Relaxed structures: BaSr2Ti3O9

Biaxial strain was applied to BaSr2Ti3O9 in the (100) plane. Positive strain is tensile. The atoms and the rest of the lattice relaxed, so that the only stress is the imposed one.

BaSr2Ti3O9 (P4/mmm), -0.5% biaxial strain in the (100) plane, relaxed in r2SCAN (VASP):
{"group": "Pmmm", "cell": {"a": 3.922, "b": 3.955, "c": 11.766}, "sites": [["Ba", "1c", 0, 0, 0.5], ["O", "1b", 0.5, 0, 0], ["O", "1e", 0, 0.5, 0], ["O", "1h", 0.5, 0.5, 0.5], ["O", "2r", 0, 0.5, 0.3271], ["O", "2s", 0.5, 0, 0.3268], ["O", "2t", 0.5, 0.5, 0.1649], ["Sr", "2q", 0, 0, 0.1646], ["Ti", "1f", 0.5, 0.5, 0], ["Ti", "2t", 0.5, 0.5, 0.3292]]}

BaSr2Ti3O9 (P4/mmm), -0.5% biaxial strain in the (100) plane, relaxed in PBEsol (GPAW):
{"group": "Pmmm", "cell": {"a": 3.908, "b": 3.94, "c": 11.719}, "sites": [["Ba", "1c", 0, 0, 0.5], ["O", "1b", 0.5, 0, 0], ["O", "1e", 0, 0.5, 0], ["O", "1h", 0.5, 0.5, 0.5], ["O", "2r", 0, 0.5, 0.3271], ["O", "2s", 0.5, 0, 0.3267], ["O", "2t", 0.5, 0.5, 0.1649], ["Sr", "2q", 0, 0, 0.1645], ["Ti", "1f", 0.5, 0.5, 0], ["Ti", "2t", 0.5, 0.5, 0.3293]]}

BaSr2Ti3O9 (P4/mmm), +0.5% biaxial strain in the (100) plane, relaxed in r2SCAN (VASP):
{"group": "Pmmm", "cell": {"a": 3.929, "b": 3.962, "c": 11.884}, "sites": [["Ba", "1c", 0, 0, 0.5], ["O", "1b", 0.5, 0, 0], ["O", "1e", 0, 0.5, 0], ["O", "1h", 0.5, 0.5, 0.5], ["O", "2r", 0, 0.5, 0.3271], ["O", "2s", 0.5, 0, 0.3267], ["O", "2t", 0.5, 0.5, 0.1648], ["Sr", "2q", 0, 0, 0.1646], ["Ti", "1f", 0.5, 0.5, 0], ["Ti", "2t", 0.5, 0.5, 0.3289]]}

BaSr2Ti3O9 (P4/mmm), +0.5% biaxial strain in the (100) plane, relaxed in PBEsol (GPAW):
{"group": "Pmmm", "cell": {"a": 3.915, "b": 3.947, "c": 11.837}, "sites": [["Ba", "1c", 0, 0, 0.5], ["O", "1b", 0.5, 0, 0], ["O", "1e", 0, 0.5, 0], ["O", "1h", 0.5, 0.5, 0.5], ["O", "2r", 0, 0.5, 0.3271], ["O", "2s", 0.5, 0, 0.3267], ["O", "2t", 0.5, 0.5, 0.1648], ["Sr", "2q", 0, 0, 0.1646], ["Ti", "1f", 0.5, 0.5, 0], ["Ti", "2t", 0.5, 0.5, 0.3291]]}

BaSr2Ti3O9 (P4/mmm), +1% biaxial strain in the (100) plane, relaxed in r2SCAN (VASP):
{"group": "Pmmm", "cell": {"a": 3.917, "b": 3.981, "c": 11.943}, "sites": [["Ba", "1c", 0, 0, 0.5], ["O", "1b", 0.5, 0, 0], ["O", "1e", 0, 0.5, 0], ["O", "1h", 0.5, 0.5, 0.5], ["O", "2r", 0, 0.5, 0.3272], ["O", "2s", 0.5, 0, 0.3265], ["O", "2t", 0.5, 0.5, 0.1647], ["Sr", "2q", 0, 0, 0.1646], ["Ti", "1f", 0.5, 0.5, 0], ["Ti", "2t", 0.5, 0.5, 0.3288]]}

BaSr2Ti3O9 (P4/mmm), +1% biaxial strain in the (100) plane, other dimensions held, relaxed in r2SCAN (VASP):
{"group": "Pmmm", "cell": {"a": 3.942, "b": 3.981, "c": 11.943}, "sites": [["Ba", "1c", 0, 0, 0.5], ["O", "1b", 0.5, 0, 0], ["O", "1e", 0, 0.5, 0], ["O", "1h", 0.5, 0.5, 0.5], ["O", "2r", 0, 0.5, 0.3271], ["O", "2s", 0.5, 0, 0.3267], ["O", "2t", 0.5, 0.5, 0.1647], ["Sr", "2q", 0, 0, 0.1646], ["Ti", "1f", 0.5, 0.5, 0], ["Ti", "2t", 0.5, 0.5, 0.3288]]}

BaSr2Ti3O9 (P4/mmm), +1% biaxial strain in the (100) plane, other dimensions held, relaxed in PBEsol (GPAW):
{"group": "Pmmm", "cell": {"a": 3.927, "b": 3.967, "c": 11.896}, "sites": [["Ba", "1c", 0, 0, 0.5], ["O", "1b", 0.5, 0, 0], ["O", "1e", 0, 0.5, 0], ["O", "1h", 0.5, 0.5, 0.5], ["O", "2r", 0, 0.5, 0.3271], ["O", "2s", 0.5, 0, 0.3267], ["O", "2t", 0.5, 0.5, 0.1648], ["Sr", "2q", 0, 0, 0.1646], ["Ti", "1f", 0.5, 0.5, 0], ["Ti", "2t", 0.5, 0.5, 0.3289]]}
